Relaxed structures: CdMn5Te6

In CdMn5Te6, every Te atom was replaced by S or Se. Each began in the structure of CdMn5Te6, and the atoms and the lattice relaxed within its symmetry.

CdMn5Se6 (C2/m), held on the lattice of CdMn5Te6, spin-polarized, relaxed in PBE (GPAW):
{"group": "C2/m", "cell": {"a": 13.853, "b": 4.178, "c": 9.969, "beta": 96.33}, "sites": [["Cd", "2a", 0, 0, 0], ["Mn", "2d", 0, 0.5, 0.5], ["Mn", "4i", 0.1329, 0, 0.779], ["Mn", "4i", 0.1801, 0.5, 0.3383], ["Se", "4i", 0.0065, 0.5, 0.767], ["Se", "4i", 0.1371, 0, 0.5149], ["Se", "4i", 0.2336, 0, 0.1827]]}
